Relaxed structures from a DFT study of Ce on Ge's site in GeSi (F-43m)

They can include metastable forms and reference structures, such as a clean host or a free molecule. Learned potentials proposed many of the starting structures, and made any amorphous part.

A periodic cell (CeGe26Si27), relaxed in r2SCAN:
54
Lattice="-8.3202 0 8.3202 0 8.3202 8.3202 -8.3202 8.3202 0" pbc="T T T"
Ge -2.539 0.229 2.556
Ge -5.528 2.847 2.759
Ge -8.316 5.454 2.916
Si -4.14 4.25 4.137
Si -6.933 7.006 4.148
Si -9.626 9.825 4.158
Ge -5.284 0.04 5.3
Ge -2.754 2.857 5.527
Ge -5.551 5.582 5.541
Ge -8.326 8.362 5.546
Ge -8.288 2.668 5.65
Ge -11.063 5.539 5.559
Si -6.92 4.176 6.925
Si -9.7 6.962 6.932
Si -4.157 7.01 6.914
Si -12.457 9.758 6.888
Si -6.924 9.753 6.925
Si -9.65 12.553 6.925
Ge -5.623 2.692 8.302
Ge -11.046 2.826 8.27
Ge -2.894 5.476 8.286
Ge -13.86 5.63 8.271
Ge -8.306 5.569 8.309
Ge -11.092 8.364 8.294
Ge -5.544 8.36 8.323
Ge -8.322 11.118 8.319
Ce -8.578 15.582 8.643
Si -15.492 9.651 9.53
Si -4.155 9.812 9.638
Si -9.719 4.227 9.71
Si -12.507 7.023 9.699
Si -6.926 6.962 9.701
Si -9.71 9.734 9.71
Si -12.564 12.385 9.698
Si -6.935 12.542 9.664
Si -10.545 14.503 10.526
Ge -8.272 2.846 11.047
Ge -13.947 8.432 11.026
Ge -11.089 5.648 11.075
Ge -5.543 5.551 11.068
Ge -8.293 8.363 11.091
Ge -11.112 11.077 11.117
Si -12.225 15.198 12.239
Si -9.714 7.025 12.491
Si -12.507 9.705 12.493
Si -6.882 9.745 12.467
Si -15.249 12.534 12.465
Si -9.691 12.353 12.6
Ge -8.278 5.639 13.842
Ge -11.037 8.435 13.932
Ge -13.868 11.143 13.856
Si -15.014 15.391 14.995
Si -12.474 12.519 15.249
Si -9.528 9.614 15.503

A periodic cell (CeGe26Si27, atomic moments summing to 1.4 μB), relaxed in r2SCAN:
54
Lattice="-8.3202 0 8.3202 0 8.3202 8.3202 -8.3202 8.3202 0" pbc="T T T"
Ge -2.654 0.264 2.658
Ge -5.537 2.867 2.753
Ge -8.312 5.457 2.938
Si -4.141 4.259 4.138
Si -6.924 7.016 4.148
Si -9.625 9.852 4.164
Ge -5.295 0.054 5.301
Ge -2.748 2.875 5.533
Ge -5.551 5.595 5.544
Ge -8.331 8.368 5.541
Ge -11.058 5.53 5.572
Ge -8.289 2.662 5.651
Si -6.919 4.178 6.919
Si -9.698 6.967 6.931
Si -4.147 7.011 6.914
Si -12.449 9.761 6.883
Si -6.922 9.758 6.917
Si -9.66 12.561 6.938
Ge -5.636 2.676 8.29
Ge -11.021 2.813 8.253
Ge -2.907 5.472 8.303
Ge -13.841 5.617 8.283
Ge -8.304 5.571 8.305
Ge -11.089 8.367 8.294
Ge -5.543 8.364 8.319
Ge -8.321 11.119 8.317
Ce -8.548 15.508 8.637
Si -15.479 9.615 9.525
Si -4.17 9.842 9.627
Si -9.713 4.224 9.703
Si -12.497 7.024 9.703
Si -6.928 6.968 9.697
Si -9.71 9.74 9.709
Si -12.587 12.369 9.684
Si -6.947 12.552 9.673
Si -10.52 14.608 10.518
Ge -8.26 2.831 11.022
Ge -13.935 8.441 11.022
Ge -5.564 5.534 11.058
Ge -11.08 5.645 11.073
Ge -8.299 8.363 11.088
Ge -11.112 11.09 11.113
Si -12.252 15.165 12.255
Si -9.715 7.028 12.495
Si -12.497 9.704 12.488
Si -6.887 9.752 12.454
Si -15.259 12.515 12.467
Si -9.687 12.351 12.607
Ge -8.281 5.631 13.836
Ge -11.031 8.448 13.931
Ge -13.86 11.139 13.851
Si -14.97 15.341 14.969
Si -12.471 12.504 15.256
Si -9.518 9.585 15.491

A periodic cell (CeGe26Si27, charge +2), relaxed in r2SCAN:
54
Lattice="-8.3202 0 8.3202 0 8.3202 8.3202 -8.3202 8.3202 0" pbc="T T T"
Ge -2.742 0.399 2.728
Ge -5.569 2.932 2.755
Ge -8.373 5.519 2.947
Si -4.142 4.277 4.145
Si -6.931 7.013 4.167
Si -9.628 9.875 4.23
Ge -5.241 0.076 5.249
Ge -8.242 2.655 5.638
Ge -2.75 2.934 5.568
Ge -11.021 5.48 5.6
Ge -5.55 5.599 5.551
Ge -8.33 8.364 5.56
Si -6.907 4.173 6.915
Si -9.686 6.951 6.939
Si -4.164 7.015 6.931
Si -12.401 9.743 6.878
Si -6.939 9.761 6.932
Si -9.664 12.602 7.002
Ge -5.635 2.648 8.247
Ge -11.009 2.805 8.285
Ge -8.3 5.55 8.305
Ge -13.835 5.621 8.29
Ge -11.071 8.349 8.303
Ge -5.564 8.366 8.322
Ge -8.328 11.13 8.33
Ge -2.951 5.513 8.377
Ce -8.515 15.499 8.493
Si -15.472 9.594 9.508
Si -4.24 9.878 9.621
Si -9.71 4.222 9.712
Si -12.486 7.018 9.709
Si -6.932 6.952 9.688
Si -9.701 9.731 9.707
Si -12.596 12.31 9.684
Si -6.998 12.598 9.669
Si -10.47 14.842 10.474
Ge -8.286 2.801 11.009
Ge -5.593 5.482 11.022
Ge -13.938 8.409 11.03
Ge -11.076 5.638 11.078
Ge -8.295 8.349 11.076
Ge -11.106 11.065 11.114
Si -12.245 15.048 12.248
Si -6.873 9.74 12.412
Si -9.706 7.019 12.487
Si -12.491 9.687 12.492
Si -15.254 12.47 12.475
Si -9.676 12.317 12.597
Ge -8.284 5.624 13.835
Ge -11.028 8.41 13.937
Ge -13.861 11.104 13.856
Si -14.9 15.321 14.908
Si -12.482 12.471 15.252
Si -9.509 9.602 15.471

A periodic cell (CeGe26Si27, charge -2, atomic moments summing to 1.4 μB), relaxed in r2SCAN:
54
Lattice="-8.3202 0 8.3202 0 8.3202 8.3202 -8.3202 8.3202 0" pbc="T T T"
Ge -2.676 2.684 0.024
Ge -5.587 2.823 2.796
Ge -11.233 8.336 2.939
Si -6.956 7.004 4.117
Si -4.185 4.231 4.171
Si -9.752 9.778 4.169
Ge -0.09 5.436 5.494
Ge -5.57 5.639 5.546
Ge -8.353 8.366 5.535
Ge -8.38 2.799 5.606
Ge -2.803 2.835 5.583
Ge -5.671 0.116 5.714
Si -6.935 4.217 6.92
Si -9.721 6.966 6.93
Si -4.145 7.001 6.935
Si -6.941 9.723 6.938
Si -12.516 9.805 6.973
Si -9.764 12.528 6.989
Ge -8.337 5.574 8.332
Ge -11.119 8.365 8.306
Ge -8.343 11.113 8.324
Ge -5.42 13.7 8.33
Ge -5.593 2.828 8.367
Ge -2.791 5.628 8.386
Ge -5.543 8.363 8.352
Si -15.456 9.715 9.51
Si -9.725 4.19 9.734
Si -12.533 6.986 9.674
Si -6.939 6.963 9.722
Si -9.724 9.731 9.722
Si -12.502 12.529 9.689
Si -6.978 12.524 9.716
Si -4.162 9.754 9.762
Si -9.836 15.454 9.781
Ge -13.96 8.432 11.002
Ge -8.317 2.761 11.075
Ge -11.119 5.607 11.083
Ge -5.55 5.557 11.098
Ge -8.315 8.354 11.125
Ge -11.116 11.135 11.095
Ge -8.397 13.954 11.066
Si -12.463 9.659 12.448
Si -9.722 6.979 12.51
Si -6.97 9.782 12.528
Si -15.236 12.447 12.472
Si -9.682 12.507 12.474
Si -12.634 15.249 12.65
Ge -13.834 11.039 13.841
Ge -11.022 8.424 13.941
Ge -11.08 13.855 13.863
Si -14.414 14.337 14.338
Si -12.366 12.348 15.245
Si -9.469 9.6 15.473
Ce -16.031 15.701 16.262

A periodic cell (CeGe26Si27, charge -4), relaxed in r2SCAN:
54
Lattice="-8.3202 0 8.3202 0 8.3202 8.3202 -8.3202 8.3202 0" pbc="T T T"
Ce -7.917 8.949 1.064
Ge -0.159 2.942 2.999
Si -4.142 4.157 4.105
Si -6.925 6.928 4.079
Si -9.739 9.644 4.143
Ge -5.557 5.525 5.489
Ge -8.291 8.274 5.511
Ge -11.091 11.045 5.505
Si -6.917 4.112 6.876
Si -9.699 6.89 6.906
Si -4.123 6.876 6.897
Si -12.469 9.7 6.867
Si -6.923 9.699 6.91
Si -9.708 12.495 6.871
Ge -5.833 2.416 8.174
Ge -8.288 5.481 8.293
Ge -11.085 8.281 8.267
Ge -5.526 8.277 8.282
Ge -8.324 11.09 8.275
Ge -11.241 13.631 8.312
Si -9.853 15.162 9.504
Si -6.934 12.536 9.629
Si -9.719 4.134 9.689
Si -12.44 6.901 9.66
Si -6.925 6.914 9.69
Si -9.703 9.691 9.665
Si -4.142 9.712 9.657
Si -12.751 12.229 9.682
Si -14.573 10.735 10.591
Ge -11.079 5.549 11.047
Ge -13.836 8.283 10.994
Ge -2.778 8.253 11.022
Ge -11.119 11.056 11.037
Ge -5.565 11.106 11.024
Ge -8.387 13.898 10.987
Ge -8.318 8.299 11.072
Ge -13.867 13.837 11.087
Si -6.924 9.72 12.45
Si -9.72 12.48 12.399
Si -9.675 6.898 12.498
Si -12.471 9.646 12.46
Si -12.521 15.283 12.458
Si -15.254 12.57 12.58
Ge -8.37 11.091 13.803
Ge -11.115 13.843 13.815
Ge -11.031 8.318 13.887
Ge -13.839 11.074 13.854
Ge -13.906 16.611 13.882
Ge -16.551 13.994 14.021
Si -9.502 9.579 15.289
Si -12.458 12.477 15.27
Si -15.381 15.562 15.468
Ge -13.893 13.936 16.533
Ge -11.019 11.009 16.552

A periodic cell (CeGe26Si27, charge -4, atomic moments summing to 1.2 μB), relaxed in r2SCAN:
54
Lattice="-8.3202 0 8.3202 0 8.3202 8.3202 -8.3202 8.3202 0" pbc="T T T"
Ge -2.563 0.099 2.61
Si -4.172 4.24 4.11
Si -6.999 7.01 4.069
Si -9.679 9.813 4.094
Ge -5.436 0.036 5.41
Ge -2.735 2.85 5.498
Ge -5.568 5.644 5.49
Ge -8.332 8.389 5.505
Ge -11.107 5.55 5.559
Ge -8.315 2.657 5.666
Si -9.656 12.563 6.85
Si -6.906 4.208 6.881
Si -9.698 6.993 6.9
Si -4.115 6.985 6.905
Si -6.914 9.745 6.908
Si -12.475 9.8 6.865
Ge -2.736 5.51 8.243
Ge -5.517 2.826 8.317
Ge -8.307 5.583 8.282
Ge -11.096 8.38 8.262
Ge -5.499 8.367 8.306
Ge -8.309 11.14 8.267
Ce -8.625 15.654 9.134
Si -15.42 9.764 9.477
Si -12.518 7.019 9.649
Si -6.93 12.593 9.611
Si -9.726 4.228 9.679
Si -6.92 6.99 9.678
Si -9.697 9.75 9.674
Si -4.095 9.775 9.678
Si -12.42 12.519 9.734
Si -10.522 14.241 10.639
Ge -8.273 2.841 11.027
Ge -11.108 5.635 11.046
Ge -13.974 8.416 10.962
Ge -5.548 11.17 10.993
Ge -5.533 5.589 11.076
Ge -8.295 8.374 11.073
Ge -11.14 11.02 11.125
Ge -8.227 13.534 11.331
Si -12.319 15.29 12.33
Si -6.896 9.796 12.447
Si -15.26 12.548 12.432
Si -9.718 7.011 12.466
Si -12.529 9.631 12.48
Si -9.775 12.328 12.63
Ge -8.253 5.645 13.822
Ge -13.855 11.139 13.832
Ge -11.006 8.428 13.939
Si -15.237 15.474 15.157
Si -12.446 12.503 15.274
Si -9.42 9.506 15.559
Ge -13.877 13.956 16.52
Ge -11.003 11.069 16.569

A periodic cell (CeGe26Si27, charge -4, atomic moments summing to 2 μB), relaxed in r2SCAN:
54
Lattice="-8.3202 0 8.3202 0 8.3202 8.3202 -8.3202 8.3202 0" pbc="T T T"
Ge -2.739 0.1 2.729
Si -4.144 4.197 4.11
Si -6.957 6.979 4.067
Si -9.642 9.758 4.1
Ge -5.51 0.006 5.516
Ge -2.709 2.806 5.485
Ge -5.534 5.61 5.48
Ge -8.308 8.328 5.51
Ge -8.301 2.71 5.609
Ge -11.084 5.542 5.559
Si -9.637 12.521 6.838
Si -6.879 4.201 6.892
Si -9.686 6.967 6.916
Si -4.104 6.974 6.894
Si -6.908 9.733 6.894
Si -12.452 9.774 6.878
Ge -10.974 13.891 8.232
Ge -8.288 5.561 8.291
Ge -5.511 8.327 8.284
Ge -11.085 8.35 8.276
Ge -8.302 11.107 8.266
Ge -13.748 11.193 8.318
Ce -8.781 15.892 9.138
Si -15.295 9.812 9.471
Si -4.133 9.762 9.65
Si -6.908 12.524 9.63
Si -9.702 4.192 9.68
Si -12.512 6.99 9.655
Si -6.909 6.969 9.687
Si -9.68 9.734 9.67
Si -12.363 12.595 9.724
Si -10.648 14.398 10.658
Ge -8.244 2.796 11.027
Ge -11.089 5.602 11.047
Ge -13.947 8.41 10.963
Ge -5.536 11.131 11.017
Ge -5.539 5.562 11.084
Ge -8.296 8.346 11.074
Ge -11.098 11.044 11.089
Ge -8.297 13.705 11.149
Si -15.283 12.539 12.448
Si -12.417 15.273 12.429
Si -9.702 6.987 12.475
Si -12.515 9.68 12.462
Si -6.896 9.754 12.456
Si -9.707 12.396 12.552
Ge -13.858 11.136 13.825
Ge -8.25 5.626 13.857
Ge -11.024 8.421 13.899
Si -12.465 12.502 15.281
Si -15.323 15.457 15.275
Si -9.498 9.588 15.425
Ge -13.901 13.94 16.54
Ge -11.023 11.071 16.557

A periodic cell (CeGe26Si27, charge -3, atomic moments summing to 0.9 μB), relaxed in r2SCAN:
54
Lattice="-8.3202 0 8.3202 0 8.3202 8.3202 -8.3202 8.3202 0" pbc="T T T"
Ge -2.691 2.696 0.032
Ge -5.605 2.829 2.778
Ge 0 2.774 2.775
Ge -11.197 8.338 2.903
Si -6.959 7 4.127
Si -4.188 4.221 4.167
Si -9.75 9.781 4.183
Ge -5.571 5.624 5.547
Ge -8.355 8.36 5.547
Ge -5.511 11.024 5.521
Ge -8.417 13.73 5.527
Ge -8.375 2.779 5.605
Ge -2.801 2.837 5.598
Ge -5.678 0.124 5.74
Si -6.938 4.207 6.926
Si -9.727 6.97 6.939
Si -4.15 6.992 6.94
Si -6.95 9.726 6.946
Si -12.522 9.808 6.97
Si -9.77 12.53 7.001
Ge -8.337 5.573 8.334
Ge -11.125 8.372 8.308
Ge -8.356 11.108 8.335
Ge -5.414 13.67 8.34
Ge -5.602 2.809 8.38
Ge -2.782 5.634 8.396
Ge -5.553 8.356 8.352
Si -15.474 9.703 9.523
Si -9.73 4.2 9.742
Si -12.551 6.992 9.657
Si -6.948 6.97 9.727
Si -9.726 9.722 9.729
Si -12.513 12.537 9.696
Si -6.987 12.547 9.694
Si -9.774 15.481 9.722
Si -4.175 9.756 9.757
Ge -13.971 8.42 10.999
Ge -8.39 13.965 11.049
Ge -11.132 5.622 11.084
Ge -5.55 5.572 11.11
Ge -8.316 8.352 11.138
Ge -11.114 11.136 11.1
Si -12.463 9.645 12.445
Si -9.708 6.964 12.524
Si -6.954 9.77 12.533
Si -15.223 12.459 12.493
Si -9.668 12.517 12.478
Si -12.617 15.283 12.642
Ge -11.021 8.405 13.944
Ge -11.08 13.863 13.854
Si -14.405 14.306 14.349
Si -12.369 12.357 15.227
Si -9.485 9.603 15.476
Ce -15.986 15.729 16.124

A periodic cell (CeGe26Si27, charge -3, atomic moments summing to 1.7 μB), relaxed in r2SCAN:
54
Lattice="-8.3202 0 8.3202 0 8.3202 8.3202 -8.3202 8.3202 0" pbc="T T T"
Ge -2.669 2.676 0.011
Ge -5.603 2.83 2.792
Ge -2.919 0.033 2.937
Si -6.963 7.02 4.124
Si -4.192 4.237 4.168
Si -9.752 9.788 4.177
Ge -11.065 5.535 5.543
Ge -0.076 5.467 5.502
Ge -5.58 5.637 5.541
Ge -8.356 8.368 5.548
Ge -8.379 2.772 5.616
Ge -2.801 2.847 5.589
Ge -5.671 0.098 5.725
Si -6.941 4.218 6.915
Si -9.719 6.975 6.937
Si -4.158 7.011 6.927
Si -6.945 9.741 6.939
Si -12.515 9.804 6.975
Si -9.756 12.558 6.993
Ce -7.689 15.631 7.954
Ge -8.337 5.57 8.329
Ge -11.121 8.357 8.309
Ge -5.551 8.366 8.346
Ge -8.344 11.125 8.33
Ge -5.378 13.651 8.342
Ge -5.605 2.821 8.364
Ge -2.8 5.641 8.382
Si -15.471 9.708 9.504
Si -9.733 4.196 9.732
Si -12.55 6.992 9.67
Si -6.944 6.976 9.711
Si -9.727 9.739 9.721
Si -12.511 12.531 9.687
Si -6.986 12.563 9.721
Si -4.174 9.77 9.754
Si -9.834 15.461 9.783
Ge -13.975 8.423 10.99
Ge -8.315 2.77 11.081
Ge -11.131 5.614 11.078
Ge -5.556 5.563 11.086
Ge -8.325 8.35 11.12
Ge -11.116 11.136 11.098
Ge -8.399 13.958 11.078
Si -12.464 9.649 12.436
Si -9.73 6.986 12.507
Si -6.971 9.766 12.53
Si -15.229 12.47 12.476
Si -9.675 12.506 12.49
Si -12.625 15.242 12.643
Ge -13.832 11.031 13.829
Ge -11.022 8.421 13.941
Si -14.352 14.281 14.344
Si -12.348 12.349 15.217
Si -9.45 9.561 15.491

A periodic cell (CeGe26Si27, charge -1, atomic moments summing to 0.9 μB), relaxed in r2SCAN:
54
Lattice="-8.3202 0 8.3202 0 8.3202 8.3202 -8.3202 8.3202 0" pbc="T T T"
Ge -2.674 2.677 0.031
Ge -5.574 2.822 2.787
Ge -2.928 0.024 2.949
Si -6.957 7.007 4.115
Si -4.192 4.226 4.175
Si -9.745 9.767 4.168
Ge -11.077 5.53 5.545
Ge -0.074 5.508 5.5
Ge -5.579 5.633 5.542
Ge -8.352 8.357 5.535
Ge -5.527 11.057 5.535
Ge -8.375 2.788 5.595
Ge -2.797 2.838 5.571
Ge -5.637 0.128 5.663
Si -6.941 4.209 6.918
Si -9.716 6.953 6.926
Si -4.155 7.002 6.925
Si -6.941 9.715 6.931
Si -12.493 9.795 6.987
Si -9.743 12.537 6.993
Ce -7.785 15.681 8.039
Ge -8.334 5.568 8.331
Ge -11.105 8.345 8.308
Ge -5.55 8.352 8.344
Ge -8.336 11.101 8.319
Ge -5.419 13.727 8.325
Ge -5.587 2.825 8.358
Ge -2.804 5.622 8.37
Si -15.419 9.729 9.541
Si -9.714 4.182 9.732
Si -12.518 6.987 9.695
Si -6.94 6.958 9.716
Si -9.727 9.733 9.722
Si -12.51 12.528 9.686
Si -6.973 12.518 9.707
Si -4.168 9.739 9.751
Si -9.883 15.412 9.816
Ge -13.943 8.435 11.016
Ge -11.118 5.582 11.088
Ge -5.554 5.559 11.089
Ge -8.321 8.346 11.111
Ge -16.629 11.085 11.086
Ge -11.118 11.139 11.088
Ge -8.388 13.942 11.068
Si -9.744 6.995 12.495
Si -12.47 9.691 12.456
Si -6.977 9.778 12.501
Si -15.237 12.47 12.476
Si -9.687 12.502 12.475
Si -12.624 15.232 12.636
Ge -11.041 8.43 13.931
Si -14.392 14.395 14.35
Si -12.354 12.349 15.254
Si -9.488 9.599 15.445

A periodic cell (CeGe26Si27, charge -1, atomic moments summing to 1.9 μB), relaxed in r2SCAN:
54
Lattice="-8.3202 0 8.3202 0 8.3202 8.3202 -8.3202 8.3202 0" pbc="T T T"
Ge -2.671 2.669 0.037
Ge -0.031 2.675 2.68
Ge -5.571 2.849 2.782
Ge -8.354 5.619 2.774
Ge -2.99 0.019 3.003
Si -6.931 7.018 4.128
Si -4.167 4.242 4.169
Si -9.759 9.754 4.178
Ge -0.031 5.411 5.398
Ge -5.555 5.64 5.544
Ge -8.342 8.365 5.541
Ge -8.367 2.824 5.601
Ge -2.779 2.853 5.577
Ge -11.07 5.528 5.569
Ge -5.724 0.227 5.751
Si -6.924 4.227 6.923
Si -9.71 6.971 6.938
Si -4.137 7.013 6.925
Si -6.93 9.733 6.933
Si -12.487 9.834 6.988
Si -9.698 12.545 6.965
Ce -7.933 15.586 7.957
Ge -13.698 5.419 8.325
Ge -8.333 5.572 8.332
Ge -2.782 5.62 8.35
Ge -11.107 8.37 8.306
Ge -5.542 8.36 8.344
Ge -8.323 11.117 8.321
Ge -5.599 2.829 8.368
Si -15.439 9.636 9.46
Si -9.723 4.183 9.726
Si -12.505 7.003 9.694
Si -6.936 6.963 9.715
Si -9.711 9.736 9.712
Si -12.479 12.513 9.696
Si -6.958 12.546 9.688
Si -4.174 9.745 9.761
Si -9.945 15.359 9.933
Ge -13.939 8.442 11.006
Ge -5.573 5.524 11.082
Ge -11.097 5.609 11.084
Ge -8.304 8.365 11.109
Ge -11.098 11.125 11.095
Si -15.273 12.347 12.372
Si -9.701 6.992 12.494
Si -12.455 9.677 12.461
Si -6.981 9.819 12.494
Si -9.692 12.51 12.472
Si -12.716 15.182 12.72
Ge -13.834 11.07 13.84
Ge -11.006 8.43 13.937
Si -14.443 14.52 14.421
Si -12.348 12.339 15.268
Si -9.458 9.622 15.446

A periodic cell (CeGe26Si27, charge +1, atomic moments summing to 0.9 μB), relaxed in r2SCAN:
54
Lattice="-8.3202 0 8.3202 0 8.3202 8.3202 -8.3202 8.3202 0" pbc="T T T"
Ge -2.728 0.354 2.716
Ge -5.561 2.916 2.751
Ge -8.357 5.503 2.948
Si -4.146 4.267 4.149
Si -6.926 7.016 4.161
Si -9.629 9.865 4.215
Ge -5.27 0.083 5.278
Ge -8.253 2.664 5.635
Ge -2.749 2.916 5.561
Ge -11.032 5.504 5.589
Ge -5.55 5.598 5.552
Ge -8.325 8.364 5.556
Si -6.911 4.176 6.92
Si -9.687 6.961 6.937
Si -4.157 7.015 6.927
Si -12.409 9.749 6.887
Si -6.933 9.763 6.93
Si -9.665 12.592 6.988
Ge -5.639 2.649 8.261
Ge -11.015 2.808 8.279
Ge -13.829 5.614 8.295
Ge -8.301 5.558 8.307
Ge -11.073 8.352 8.307
Ge -5.557 8.364 8.319
Ge -8.324 11.129 8.328
Ge -2.955 5.488 8.361
Ce -8.538 15.473 8.492
Si -15.473 9.586 9.511
Si -4.223 9.867 9.624
Si -9.708 4.224 9.712
Si -12.486 7.02 9.714
Si -6.93 6.961 9.69
Si -9.705 9.74 9.711
Si -12.606 12.32 9.687
Si -6.985 12.593 9.671
Si -10.475 14.785 10.475
Ge -8.277 2.802 11.013
Ge -5.582 5.503 11.033
Ge -13.935 8.428 11.03
Ge -11.08 5.633 11.084
Ge -8.299 8.352 11.078
Ge -11.109 11.079 11.117
Si -12.256 15.103 12.259
Si -6.881 9.747 12.418
Si -9.709 7.02 12.49
Si -12.488 9.691 12.491
Si -15.249 12.48 12.467
Si -9.679 12.334 12.603
Ge -8.286 5.612 13.829
Ge -11.027 8.429 13.937
Ge -13.857 11.115 13.856
Si -14.886 15.29 14.892
Si -12.475 12.483 15.251
Si -9.513 9.608 15.466

A periodic cell (CeGe26Si27, atomic moments summing to 1.4 μB), relaxed in r2SCAN:
54
Lattice="-8.3202 0 8.3202 0 8.3202 8.3202 -8.3202 8.3202 0" pbc="T T T"
Ge -2.633 0.242 2.704
Ge -5.528 2.829 2.795
Ge -8.304 5.413 2.973
Si -4.128 4.217 4.18
Si -6.914 6.973 4.184
Si -9.606 9.822 4.209
Ge -13.612 8.326 5.359
Ge -11.043 5.49 5.608
Ge -5.534 5.562 5.582
Ge -8.31 8.333 5.581
Ge -11.049 11.158 5.579
Ge -8.269 2.626 5.692
Si -12.43 9.722 6.923
Si -6.903 4.147 6.957
Si -9.682 6.929 6.968
Si -4.132 6.976 6.951
Si -6.906 9.719 6.964
Si -9.645 12.527 6.98
Ge -11.011 2.781 8.293
Ge -8.289 5.535 8.346
Ge -13.843 5.585 8.319
Ge -11.077 8.323 8.335
Ge -13.913 10.989 8.325
Ge -11.189 13.774 8.335
Ge -5.522 8.328 8.364
Ge -8.309 11.083 8.358
Ce -8.536 15.561 8.725
Si -15.435 9.636 9.579
Si -9.699 4.189 9.743
Si -6.91 6.93 9.736
Si -12.49 6.982 9.741
Si -9.692 9.694 9.744
Si -4.154 9.809 9.673
Si -12.545 12.354 9.721
Si -6.937 12.514 9.712
Si -10.49 14.598 10.538
Ge -11.069 5.606 11.115
Ge -8.279 8.325 11.128
Ge -13.924 8.406 11.06
Ge -16.56 11.134 11.076
Ge -11.091 11.051 11.146
Ge -13.854 13.828 11.095
Si -12.228 15.143 12.297
Si -9.697 6.987 12.53
Si -12.48 9.67 12.523
Si -6.87 9.71 12.499
Si -15.235 12.496 12.51
Si -9.667 12.309 12.649
Ge -13.848 11.1 13.889
Ge -16.59 13.915 13.883
Ge -11.017 8.407 13.964
Si -14.986 15.313 15.021
Si -12.464 12.471 15.296
Si -9.515 9.562 15.521

A periodic cell (CeGe26Si27, charge -1, atomic moments summing to 0.9 μB), relaxed in r2SCAN:
54
Lattice="-8.3202 0 8.3202 0 8.3202 8.3202 -8.3202 8.3202 0" pbc="T T T"
Ge -5.54 2.831 2.729
Ge -8.265 5.612 2.692
Ge -2.99 0.059 2.968
Si -4.148 4.232 4.107
Si -6.928 7.022 4.097
Si -9.704 9.761 4.126
Ge -2.772 2.835 5.504
Ge -5.534 5.626 5.496
Ge -8.336 8.351 5.519
Ge -5.732 0.061 5.695
Si -6.914 4.226 6.867
Si -9.731 6.97 6.912
Si -4.134 7.021 6.893
Si -12.492 9.781 6.889
Si -6.941 9.751 6.904
Si -9.677 12.533 6.873
Ge -2.737 5.601 8.237
Ge -5.481 2.888 8.286
Ge -8.316 5.576 8.28
Ge -5.559 8.35 8.3
Ge -11.119 8.369 8.278
Ge -8.332 11.133 8.295
Ce -9.226 16.424 9.18
Si -15.24 9.732 9.463
Si -6.911 12.537 9.638
Si -9.707 4.184 9.669
Si -12.509 6.978 9.664
Si -6.946 6.967 9.698
Si -9.716 9.731 9.675
Si -4.155 9.753 9.665
Si -12.444 12.578 9.725
Si -10.663 14.36 10.635
Ge -8.283 2.766 10.998
Ge -11.084 5.609 11.036
Ge -13.882 8.425 11.012
Ge -5.594 5.568 11.114
Ge -8.319 8.368 11.08
Ge -11.109 11.088 11.066
Si -9.778 12.595 12.395
Si -9.706 6.973 12.465
Si -12.493 9.731 12.457
Si -6.931 9.785 12.451
Si -15.314 12.507 12.471
Si -12.682 15.298 12.648
Ge -8.337 11.217 13.75
Ge -11.045 8.424 13.844
Ge -13.874 11.136 13.834
Ge -8.281 5.643 13.887
Ge -11.15 13.892 13.889
Si -9.479 9.721 15.19
Si -12.506 12.5 15.279
Si -15.538 15.502 15.489
Ge -11.023 11.075 16.555
Ge -13.925 13.962 16.554
